Relaxed structures: Sc3In2Te6

In Sc3In2Te6, one In atom in 6 was replaced by Cd or Bi. All runs used one cell of 33 atoms, in which the atoms and the lattice relaxed.

Cd substituting for In in Sc3In2Te6 (C2/m), 1 in 6, relaxed in r2SCAN:
33
Lattice="1.1914 -6.295 7.4994 1.1914 6.295 7.4994 -9.7175 0 7.5022" pbc="T T T"
In -1.21 2.081 3.745
In -1.239 -2.076 3.763
Te 0.037 -4.194 5.789
Te -3.666 -2.111 5.84
Te -7.324 0.025 5.79
Te -3.637 2.111 5.82
Te -0.003 4.179 5.839
Te -0.023 0.012 5.888
Sc -2.445 -4.165 7.5
Sc -9.701 -0.013 7.507
Sc -2.445 0.001 7.5
Sc 1.19 2.134 7.535
Sc -2.445 4.167 7.5
Te -4.867 0.012 9.113
Te -1.224 -2.111 9.16
Te -1.253 2.111 9.181
In -3.651 -2.077 11.238
In -3.68 2.081 11.256
In -7.304 4.166 11.251
Te -6.131 -2.124 13.268
Te -6.108 2.1 13.341
Te -2.484 0.015 13.38
Sc -4.889 -4.161 14.965
Sc -8.518 -2.122 15.009
Sc -4.907 -0.013 14.996
Sc -4.898 4.173 14.994
Te -0.023 0.015 16.619
Te -7.308 -4.195 16.661
Te -3.695 -2.116 16.661
Te -7.283 0.025 16.713
Te -3.735 2.101 16.711
Te -7.285 4.171 16.734
Cd -6.112 2.092 18.751

Cd substituting for In in Sc3In2Te6 (C2/m), 1 in 6, relaxed in PBEsol:
33
Lattice="1.1648 -6.167 7.452 1.1648 6.167 7.452 -9.5211 0 7.458" pbc="T T T"
In -1.206 -2.039 3.739
In -1.186 2.036 3.724
Te 0.028 -4.112 5.749
Te -7.17 0.028 5.746
Te -3.594 -2.058 5.782
Te -0.018 0.008 5.832
Te -3.571 2.06 5.769
Te -0.012 4.105 5.782
Sc -2.397 -4.077 7.454
Sc -9.503 -0.018 7.471
Sc -2.397 0 7.454
Sc 1.162 2.096 7.479
Sc -2.397 4.079 7.454
Te -1.201 -2.058 9.126
Te -4.776 0.008 9.076
Te -1.223 2.06 9.139
In -3.588 -2.039 11.169
In -3.609 2.036 11.184
In -7.158 4.093 11.183
Te -6.012 -2.074 13.174
Te -5.995 2.049 13.234
Te -2.431 0.01 13.276
Sc -4.791 -4.07 14.881
Sc -8.347 -2.078 14.928
Sc -4.812 -0.018 14.895
Sc -4.803 4.089 14.89
Te -0.034 0.01 16.536
Te -7.155 -4.118 16.584
Te -3.617 -2.062 16.578
Te -7.145 0.028 16.62
Te -3.657 2.055 16.611
Te -7.138 4.093 16.644
Cd -5.993 2.042 18.635

Bi substituting for In in Sc3In2Te6 (C2/m), 1 in 6, relaxed in r2SCAN:
33
Lattice="1.1926 -6.314 7.6167 1.1926 6.314 7.6167 -9.7505 0 7.6231" pbc="T T T"
In -1.345 -2.003 3.8
In -1.197 2.079 3.795
Te 0.001 -4.204 5.847
Te -7.342 0.002 5.879
Te -3.648 2.105 5.922
Te -3.701 -2.121 5.986
Te -0.007 0.013 6.015
Te -0.008 4.188 5.972
Sc -2.455 -4.166 7.619
Sc 1.185 -2.149 7.578
Sc -2.455 0.01 7.619
Sc -2.455 4.157 7.619
Sc 1.171 2.136 7.673
Te -4.904 0.013 9.223
Te -1.21 -2.121 9.251
Te -1.262 2.105 9.316
In -3.565 -2.003 11.438
In -3.713 2.079 11.443
In -7.33 4.066 11.43
Te -6.137 -2.105 13.481
Te -2.494 0.029 13.652
Te -6.13 2.095 13.65
Sc -4.889 -4.178 15.182
Sc 2.373 0.01 15.185
Sc -4.898 0.01 15.286
Sc -4.902 4.165 15.277
Te -7.338 -4.219 16.828
Te -0.031 0.029 16.819
Te -3.71 -2.126 16.883
Te -7.319 0.002 16.982
Te -3.718 2.11 17.008
Te -7.331 4.209 16.997
Bi -6.138 2.097 19.047

Bi substituting for In in Sc3In2Te6 (C2/m), 1 in 6, relaxed in PBEsol:
33
Lattice="1.1666 -6.1842 7.5487 1.1666 6.1842 7.5487 -9.5506 0 7.557" pbc="T T T"
In -1.318 -1.959 3.773
In -1.17 2.031 3.752
Te -0.028 -4.119 5.775
Te -7.171 -0.019 5.812
Te -3.576 2.055 5.842
Te -3.636 -2.066 5.91
Te -0.004 0.018 5.932
Te -0.016 4.099 5.887
Sc -2.406 -4.071 7.551
Sc -2.406 0.01 7.551
Sc 1.146 2.097 7.61
Sc -2.406 4.065 7.551
Te -1.176 -2.066 9.193
Te -4.807 0.018 9.171
Te -1.235 2.055 9.261
In -3.494 -1.959 11.33
In -7.181 3.982 11.33
In -3.642 2.031 11.351
Te -5.998 -2.033 13.342
Te -2.442 0.026 13.515
Te -6.009 2.045 13.515
Sc -4.791 -4.087 15.042
Sc 2.323 0.003 15.039
Sc -8.387 -2.104 15.058
Sc -4.801 0.003 15.161
Sc -4.808 4.08 15.151
Te -7.187 -4.139 16.694
Te -0.037 0.026 16.686
Te -3.628 -2.085 16.765
Te -7.191 -0.019 16.848
Te -3.617 2.065 16.876
Te -7.197 4.151 16.867
Bi -6.014 2.053 18.879
